Relaxed structures: InGa7Sb8

One point defect at a time was put into InGa7Sb8: Sb vacancy (site 2 of 6); Ga-on-Sb antisite (site 2 of 6); Sb vacancy (site 6 of 6). The perfect cell has 32 atoms. Its lattice was held, and the atoms relaxed.

InGa7Sb8 (Pmm2), relaxed in r2SCAN:
{"group": "Pmm2", "cell": {"a": 4.376, "b": 8.759, "c": 12.35}, "sites": [["Ga", "1a", 0, 0, 0.9999], ["Ga", "1b", 0, 0.5, 0.0001], ["Ga", "1b", 0, 0.5, 0.5006], ["Ga", "2h", 0.5, 0.2535, 0.754], ["Ga", "2h", 0.5, 0.2543, 0.246], ["In", "1a", 0, 0, 0.5], ["Sb", "1c", 0.5, 0, 0.3614], ["Sb", "1c", 0.5, 0, 0.8752], ["Sb", "1d", 0.5, 0.5, 0.3753], ["Sb", "1d", 0.5, 0.5, 0.8788], ["Sb", "2g", 0, 0.2518, 0.1229], ["Sb", "2g", 0, 0.2597, 0.6314]]}

InGa7Sb8 (Pmm2), relaxed in r2SCAN+D3(BJ):
{"group": "Pmm2", "cell": {"a": 4.352, "b": 8.713, "c": 12.286}, "sites": [["Ga", "1c", 0.5, 0, 0.9999], ["Ga", "1d", 0.5, 0.5, 0.0001], ["Ga", "1d", 0.5, 0.5, 0.5005], ["Ga", "2g", 0, 0.2535, 0.7541], ["Ga", "2g", 0, 0.2544, 0.2459], ["In", "1c", 0.5, 0, 0.5001], ["Sb", "1a", 0, 0, 0.3613], ["Sb", "1a", 0, 0, 0.8752], ["Sb", "1b", 0, 0.5, 0.3753], ["Sb", "1b", 0, 0.5, 0.8788], ["Sb", "2h", 0.5, 0.2518, 0.1229], ["Sb", "2h", 0.5, 0.2598, 0.6314]]}

A neutral Sb vacancy (site 2 of 6) in InGa7Sb8 (Pmm2), 32-atom cell, relaxed in r2SCAN:
31
Lattice="8.7525 0 0 0 -8.7589 0 -4.3762 0 -12.3503" pbc="T T T"
Ga 0 -0.04 -12.336
Ga 0 -4.517 -12.2
Sb -2.199 -0.094 -10.79
Sb 2.2 -0.094 -10.79
Sb -2.266 -4.582 -10.729
Sb 2.267 -4.582 -10.729
Ga -2.197 -2.337 -9.317
Ga 2.197 -2.337 -9.317
Ga -2.334 -6.777 -9.057
Ga 2.335 -6.777 -9.057
Sb 0 -2.247 -7.799
Sb 4.377 -2.054 -7.804
Sb 0 -6.574 -7.738
In 4.377 -7.918 -7.068
Ga 0 -4.38 -6.251
In 0 -0.031 -6.017
Ga 4.377 -3.84 -5.875
Sb 2.462 -8.7 -4.705
Sb 6.291 -8.7 -4.705
Sb 2.138 -4.378 -4.597
Sb 6.615 -4.378 -4.597
Ga 2.216 -6.623 -3.079
Ga 6.537 -6.623 -3.079
Ga 2.258 -2.121 -3.092
Ga 6.495 -2.121 -3.092
Sb 0 -6.607 -1.571
Sb 0 -2.178 -1.59
Sb 4.377 -6.594 -1.499
Sb 4.377 -2.295 -1.442
Ga 0 -4.418 -0.038
Ga 0 -0.033 -0.001

A neutral Sb vacancy (site 2 of 6) in InGa7Sb8 (Pmm2), 32-atom cell, relaxed in PBEsol:
31
Lattice="8.722 0 0 0 -8.7402 0 -4.361 0 -12.3006" pbc="T T T"
Ga 0 -0.051 -12.294
Ga 0 -4.501 -12.136
Sb -2.264 -4.569 -10.671
Sb 2.265 -4.569 -10.671
Sb -2.188 -0.09 -10.743
Sb 2.189 -0.09 -10.743
Ga -2.204 -2.322 -9.269
Ga 2.205 -2.322 -9.269
Ga -2.343 -6.754 -9.014
Ga 2.343 -6.754 -9.014
Sb 0 -2.231 -7.754
Sb 0 -6.57 -7.716
Sb 4.361 -1.99 -7.728
In 4.361 -7.796 -7.128
Ga 0 -4.381 -6.235
In 0 -0.029 -5.972
Ga 4.361 -3.844 -5.857
Sb 2.514 -8.701 -4.694
Sb 6.208 -8.701 -4.694
Sb 2.127 -4.391 -4.579
Sb 6.596 -4.391 -4.579
Ga 2.217 -6.631 -3.068
Ga 6.506 -6.631 -3.068
Ga 2.253 -2.133 -3.094
Ga 6.469 -2.133 -3.094
Sb 0 -6.601 -1.567
Sb 0 -2.179 -1.587
Sb 4.361 -6.577 -1.478
Sb 4.361 -2.304 -1.437
Ga 0 -4.407 -0.043
Ga 0 -0.037 0.001

A neutral Ga-on-Sb antisite (site 2 of 6) in InGa7Sb8 (Pmm2), 32-atom cell, relaxed in r2SCAN:
32
Lattice="8.7525 0 0 0 -8.7589 0 -4.3762 0 -12.3503" pbc="T T T"
Ga 0 -8.757 -12.336
Ga 0 -4.389 -12.344
Ga 4.376 -4.373 -12.341
Ga 4.376 -0.008 -12.323
Sb -2.186 -8.749 -10.782
Sb 2.186 -8.749 -10.782
Sb -2.189 -4.405 -10.834
Sb 2.189 -4.405 -10.834
Ga -2.2 -2.229 -9.307
Ga 2.2 -2.229 -9.307
Ga -2.312 -6.553 -9.233
Ga 2.312 -6.553 -9.233
Ga 4.376 -6.404 -7.858
Sb 0 -6.481 -7.831
Sb 0 -2.275 -7.793
Sb 4.376 -2.288 -7.771
In 4.376 -8.587 -6.308
In 0 -8.738 -6.183
Ga 4.376 -4.528 -6.216
Ga 0 -4.396 -6.187
Sb 2.199 -4.38 -4.642
Sb 6.554 -4.38 -4.642
Sb 2.227 -8.757 -4.495
Sb 6.526 -8.757 -4.495
Ga 2.175 -6.538 -3.047
Ga 6.577 -6.538 -3.047
Ga 2.192 -2.227 -3.043
Ga 6.56 -2.227 -3.043
Sb 0 -6.562 -1.499
Sb 4.376 -6.559 -1.518
Sb 0 -2.195 -1.519
Sb 4.376 -2.203 -1.513

A neutral Ga-on-Sb antisite (site 2 of 6) in InGa7Sb8 (Pmm2), 32-atom cell, relaxed in PBEsol:
32
Lattice="8.722 0 0 0 -8.7402 0 -4.361 0 -12.3006" pbc="T T T"
Ga 0 -8.738 -12.289
Ga 0 -4.378 -12.296
Ga 4.361 -4.364 -12.287
Ga 4.361 -0.008 -12.271
Sb -2.178 -4.4 -10.785
Sb 2.178 -4.4 -10.785
Sb -2.176 -8.731 -10.736
Sb 2.176 -8.731 -10.736
Ga -2.194 -2.224 -9.267
Ga 2.194 -2.224 -9.267
Ga -2.304 -6.543 -9.191
Ga 2.304 -6.543 -9.191
Sb 0 -6.467 -7.803
Ga 4.361 -6.385 -7.828
Sb 0 -2.269 -7.759
Sb 4.361 -2.282 -7.731
In 4.361 -8.56 -6.297
In 0 -8.717 -6.159
Ga 4.361 -4.518 -6.191
Ga 0 -4.388 -6.162
Sb 2.192 -4.37 -4.625
Sb 6.53 -4.37 -4.625
Sb 2.225 0.001 -4.481
Sb 6.497 0.001 -4.481
Ga 2.166 -6.524 -3.038
Ga 6.556 -6.524 -3.038
Ga 2.183 -2.222 -3.032
Ga 6.539 -2.222 -3.032
Sb 0 -6.549 -1.491
Sb 4.361 -6.545 -1.514
Sb 0 -2.189 -1.51
Sb 4.361 -2.198 -1.508

A neutral Sb vacancy (site 6 of 6) in InGa7Sb8 (Pmm2), 32-atom cell, relaxed in r2SCAN:
{"group": "Amm2", "cell": {"a": 8.759, "b": 8.752, "c": 24.701}, "sites": [["Ga", "4c", 0.2485, 0, 0.1224], ["Ga", "4c", 0.2531, 0, 0.8741], ["Ga", "4c", 0.2594, 0, 0.3707], ["Ga", "4c", 0.298, 0, 0.6401], ["Ga", "4d", 0, 0.2444, 0.7457], ["Ga", "4e", 0.5, 0.2354, 0.2511], ["Ga", "4e", 0.5, 0.2482, 0.0008], ["In", "4d", 0, 0.2419, 0.5022], ["Sb", "2a", 0, 0, 0.1859], ["Sb", "2a", 0, 0, 0.4277], ["Sb", "2a", 0, 0, 0.6822], ["Sb", "2a", 0, 0, 0.9337], ["Sb", "2b", 0.5, 0, 0.1838], ["Sb", "2b", 0.5, 0, 0.4373], ["Sb", "2b", 0.5, 0, 0.9376], ["Sb", "8f", 0.2484, 0.2456, 0.8094], ["Sb", "8f", 0.2633, 0.2389, 0.5678]]}

A neutral Sb vacancy (site 6 of 6) in InGa7Sb8 (Pmm2), 32-atom cell, relaxed in PBEsol:
{"group": "Amm2", "cell": {"a": 8.74, "b": 8.722, "c": 24.601}, "sites": [["Ga", "4c", 0.2519, 0, 0.8741], ["Ga", "4c", 0.252, 0, 0.1225], ["Ga", "4c", 0.2652, 0, 0.3676], ["Ga", "4c", 0.3045, 0, 0.649], ["Ga", "4d", 0, 0.2437, 0.7483], ["Ga", "4e", 0.5, 0.2246, 0.738], ["Ga", "4e", 0.5, 0.2495, 0.0015], ["In", "4d", 0, 0.2348, 0.5039], ["Sb", "2a", 0, 0, 0.1867], ["Sb", "2a", 0, 0, 0.4238], ["Sb", "2a", 0, 0, 0.6832], ["Sb", "2a", 0, 0, 0.9354], ["Sb", "2b", 0.5, 0, 0.186], ["Sb", "2b", 0.5, 0, 0.4372], ["Sb", "2b", 0.5, 0, 0.9387], ["Sb", "8f", 0.257, 0.2425, 0.8072], ["Sb", "8f", 0.2649, 0.2323, 0.5702]]}

A neutral Sb vacancy (site 6 of 6) in InGa7Sb8 (Pmm2), 32-atom cell, relaxed in r2SCAN+D3(BJ):
{"group": "Amm2", "cell": {"a": 8.713, "b": 8.705, "c": 24.572}, "sites": [["Ga", "4c", 0.2485, 0, 0.1221], ["Ga", "4c", 0.2527, 0, 0.8743], ["Ga", "4c", 0.2604, 0, 0.3699], ["Ga", "4c", 0.3022, 0, 0.642], ["Ga", "4d", 0, 0.2436, 0.7454], ["Ga", "4e", 0.5, 0.2403, 0.2497], ["Ga", "4e", 0.5, 0.2486, 0.0009], ["In", "4d", 0, 0.2402, 0.5025], ["Sb", "2a", 0, 0, 0.1859], ["Sb", "2a", 0, 0, 0.4268], ["Sb", "2a", 0, 0, 0.6815], ["Sb", "2a", 0, 0, 0.9344], ["Sb", "2b", 0.5, 0, 0.1838], ["Sb", "2b", 0.5, 0, 0.4372], ["Sb", "2b", 0.5, 0, 0.9378], ["Sb", "8f", 0.2488, 0.2446, 0.8091], ["Sb", "8f", 0.2638, 0.2371, 0.5683]]}
